Relaxed structures: InGa2Al2N5

In InGa2Al2N5, every In atom was replaced by Sc, As or Sb. Each began in the structure of InGa2Al2N5, and the atoms and the lattice relaxed within its symmetry.

InGa2Al2N5 (R3m), relaxed in r2SCAN (our DFT code):
{"group": "R3m", "cell": {"a": 3.208, "c": 39.691}, "sites": [["Al", "3a", 0, 0, 0.6017], ["Al", "3a", 0, 0, 0.9978], ["Ga", "3a", 0, 0, 0.2044], ["Ga", "3a", 0, 0, 0.3952], ["In", "3a", 0, 0, 0.7995], ["N", "3a", 0, 0, 0.1562], ["N", "3a", 0, 0, 0.3459], ["N", "3a", 0, 0, 0.5543], ["N", "3a", 0, 0, 0.7449], ["N", "3a", 0, 0, 0.9502]]}

InGa2Al2N5 (R3m), relaxed in PBEsol (our DFT code):
{"group": "R3m", "cell": {"a": 3.209, "c": 39.672}, "sites": [["Al", "3a", 0, 0, 0.6017], ["Al", "3a", 0, 0, 0.9979], ["Ga", "3a", 0, 0, 0.2043], ["Ga", "3a", 0, 0, 0.3953], ["In", "3a", 0, 0, 0.7995], ["N", "3a", 0, 0, 0.1561], ["N", "3a", 0, 0, 0.346], ["N", "3a", 0, 0, 0.5542], ["N", "3a", 0, 0, 0.7449], ["N", "3a", 0, 0, 0.9501]]}

InGa2Al2N5 (R3m), relaxed in TM (VASP):
{"group": "R3m", "cell": {"a": 3.208, "c": 39.774}, "sites": [["Al", "3a", 0, 0, 0.6018], ["Al", "3a", 0, 0, 0.9977], ["Ga", "3a", 0, 0, 0.2045], ["Ga", "3a", 0, 0, 0.3952], ["In", "3a", 0, 0, 0.7993], ["N", "3a", 0, 0, 0.1563], ["N", "3a", 0, 0, 0.3457], ["N", "3a", 0, 0, 0.5545], ["N", "3a", 0, 0, 0.7448], ["N", "3a", 0, 0, 0.9502]]}

InGa2Al2N5 (R3m), relaxed in HSE06 (our DFT code):
{"group": "R3m", "cell": {"a": 3.207, "c": 39.606}, "sites": [["Al", "3a", 0, 0, 0.6016], ["Al", "3a", 0, 0, 0.9978], ["Ga", "3a", 0, 0, 0.2044], ["Ga", "3a", 0, 0, 0.3953], ["In", "3a", 0, 0, 0.7996], ["N", "3a", 0, 0, 0.1559], ["N", "3a", 0, 0, 0.346], ["N", "3a", 0, 0, 0.5542], ["N", "3a", 0, 0, 0.7451], ["N", "3a", 0, 0, 0.9501]]}

ScGa2Al2N5 (R3m), relaxed in r2SCAN (our DFT code):
{"group": "R3m", "cell": {"a": 3.19, "c": 39.421}, "sites": [["Al", "3a", 0, 0, 0.6016], ["Al", "3a", 0, 0, 0.9981], ["Ga", "3a", 0, 0, 0.2036], ["Ga", "3a", 0, 0, 0.396], ["N", "3a", 0, 0, 0.1544], ["N", "3a", 0, 0, 0.3462], ["N", "3a", 0, 0, 0.5537], ["N", "3a", 0, 0, 0.7462], ["N", "3a", 0, 0, 0.95], ["Sc", "3a", 0, 0, 0.8002]]}

ScGa2Al2N5 (R3m), relaxed in TM (VASP):
{"group": "R3m", "cell": {"a": 3.193, "c": 39.473}, "sites": [["Al", "3a", 0, 0, 0.6017], ["Al", "3a", 0, 0, 0.998], ["Ga", "3a", 0, 0, 0.204], ["Ga", "3a", 0, 0, 0.3959], ["N", "3a", 0, 0, 0.1546], ["N", "3a", 0, 0, 0.3458], ["N", "3a", 0, 0, 0.554], ["N", "3a", 0, 0, 0.7461], ["N", "3a", 0, 0, 0.9498], ["Sc", "3a", 0, 0, 0.8001]]}

AsGa2Al2N5 (R3m), unstable to distortion according to a learned potential, relaxed in PBEsol (our DFT code):
{"group": "R3m", "cell": {"a": 3.154, "c": 40.87}, "sites": [["Al", "3a", 0, 0, 0.0027], ["Al", "3a", 0, 0, 0.3971], ["As", "3a", 0, 0, 0.1991], ["Ga", "3a", 0, 0, 0.6068], ["Ga", "3a", 0, 0, 0.7929], ["N", "3a", 0, 0, 0.0502], ["N", "3a", 0, 0, 0.2593], ["N", "3a", 0, 0, 0.4443], ["N", "3a", 0, 0, 0.6561], ["N", "3a", 0, 0, 0.8415]]}

AsGa2Al2N5 (R3m), unstable to distortion according to a learned potential, relaxed in TM (VASP):
{"group": "R3m", "cell": {"a": 3.147, "c": 41.107}, "sites": [["Al", "3a", 0, 0, 0.003], ["Al", "3a", 0, 0, 0.397], ["As", "3a", 0, 0, 0.1989], ["Ga", "3a", 0, 0, 0.6073], ["Ga", "3a", 0, 0, 0.7925], ["N", "3a", 0, 0, 0.0501], ["N", "3a", 0, 0, 0.2597], ["N", "3a", 0, 0, 0.4438], ["N", "3a", 0, 0, 0.6567], ["N", "3a", 0, 0, 0.841]]}

AsGa2Al2N5 (R3m), unstable to distortion according to a learned potential, relaxed in HSE06 (our DFT code):
{"group": "R3m", "cell": {"a": 3.154, "c": 40.871}, "sites": [["Al", "3a", 0, 0, 0.0028], ["Al", "3a", 0, 0, 0.397], ["As", "3a", 0, 0, 0.1985], ["Ga", "3a", 0, 0, 0.607], ["Ga", "3a", 0, 0, 0.7924], ["N", "3a", 0, 0, 0.0505], ["N", "3a", 0, 0, 0.2593], ["N", "3a", 0, 0, 0.4444], ["N", "3a", 0, 0, 0.6566], ["N", "3a", 0, 0, 0.8414]]}

SbGa2Al2N5 (R3m), unstable to distortion according to a learned potential, relaxed in PBEsol (our DFT code):
{"group": "R3m", "cell": {"a": 3.158, "c": 41.531}, "sites": [["Al", "3a", 0, 0, 0.6031], ["Al", "3a", 0, 0, 0.9967], ["Ga", "3a", 0, 0, 0.2084], ["Ga", "3a", 0, 0, 0.3916], ["N", "3a", 0, 0, 0.1614], ["N", "3a", 0, 0, 0.3436], ["N", "3a", 0, 0, 0.5572], ["N", "3a", 0, 0, 0.7393], ["N", "3a", 0, 0, 0.9505], ["Sb", "3a", 0, 0, 0.7982]]}

SbGa2Al2N5 (R3m), unstable to distortion according to a learned potential, relaxed in TM (VASP):
{"group": "R3m", "cell": {"a": 3.148, "c": 41.498}, "sites": [["Al", "3a", 0, 0, 0.6032], ["Al", "3a", 0, 0, 0.9967], ["Ga", "3a", 0, 0, 0.2081], ["Ga", "3a", 0, 0, 0.3916], ["N", "3a", 0, 0, 0.1611], ["N", "3a", 0, 0, 0.3437], ["N", "3a", 0, 0, 0.5575], ["N", "3a", 0, 0, 0.7399], ["N", "3a", 0, 0, 0.9507], ["Sb", "3a", 0, 0, 0.7976]]}

SbGa2Al2N5 (R3m), unstable to distortion according to a learned potential, relaxed in HSE06 (our DFT code):
{"group": "R3m", "cell": {"a": 3.15, "c": 41.47}, "sites": [["Al", "3a", 0, 0, 0.6031], ["Al", "3a", 0, 0, 0.9966], ["Ga", "3a", 0, 0, 0.2084], ["Ga", "3a", 0, 0, 0.3916], ["N", "3a", 0, 0, 0.1612], ["N", "3a", 0, 0, 0.3435], ["N", "3a", 0, 0, 0.5572], ["N", "3a", 0, 0, 0.7395], ["N", "3a", 0, 0, 0.9504], ["Sb", "3a", 0, 0, 0.7984]]}

AsGa2Al2N5 (R3m), held on the lattice of InGa2Al2N5, relaxed in r2SCAN (our DFT code):
{"group": "R3m", "cell": {"a": 3.208, "c": 39.69}, "sites": [["Al", "3a", 0, 0, 0.0024], ["Al", "3a", 0, 0, 0.3969], ["As", "3a", 0, 0, 0.1985], ["Ga", "3a", 0, 0, 0.6063], ["Ga", "3a", 0, 0, 0.7926], ["N", "3a", 0, 0, 0.0506], ["N", "3a", 0, 0, 0.2595], ["N", "3a", 0, 0, 0.4448], ["N", "3a", 0, 0, 0.6564], ["N", "3a", 0, 0, 0.842]]}

AsGa2Al2N5 (R3m), held on the lattice of InGa2Al2N5, relaxed in PBEsol (our DFT code):
{"group": "R3m", "cell": {"a": 3.209, "c": 39.671}, "sites": [["Al", "3a", 0, 0, 0.6029], ["Al", "3a", 0, 0, 0.9978], ["As", "3a", 0, 0, 0.8009], ["Ga", "3a", 0, 0, 0.207], ["Ga", "3a", 0, 0, 0.3941], ["N", "3a", 0, 0, 0.1575], ["N", "3a", 0, 0, 0.3441], ["N", "3a", 0, 0, 0.555], ["N", "3a", 0, 0, 0.7412], ["N", "3a", 0, 0, 0.9496]]}

AsGa2Al2N5 (R3m), held on the lattice of InGa2Al2N5, relaxed in TM (VASP):
{"group": "R3m", "cell": {"a": 3.208, "c": 39.772}, "sites": [["Al", "3a", 0, 0, 0.6031], ["Al", "3a", 0, 0, 0.9976], ["As", "3a", 0, 0, 0.8009], ["Ga", "3a", 0, 0, 0.2075], ["Ga", "3a", 0, 0, 0.3938], ["N", "3a", 0, 0, 0.1579], ["N", "3a", 0, 0, 0.3435], ["N", "3a", 0, 0, 0.5554], ["N", "3a", 0, 0, 0.7408], ["N", "3a", 0, 0, 0.9495]]}

AsGa2Al2N5 (R3m), held on the lattice of InGa2Al2N5, relaxed in HSE06 (our DFT code):
{"group": "R3m", "cell": {"a": 3.207, "c": 39.606}, "sites": [["Al", "3a", 0, 0, 0.6031], ["Al", "3a", 0, 0, 0.9976], ["As", "3a", 0, 0, 0.8013], ["Ga", "3a", 0, 0, 0.2074], ["Ga", "3a", 0, 0, 0.3938], ["N", "3a", 0, 0, 0.1577], ["N", "3a", 0, 0, 0.3436], ["N", "3a", 0, 0, 0.555], ["N", "3a", 0, 0, 0.7411], ["N", "3a", 0, 0, 0.9493]]}
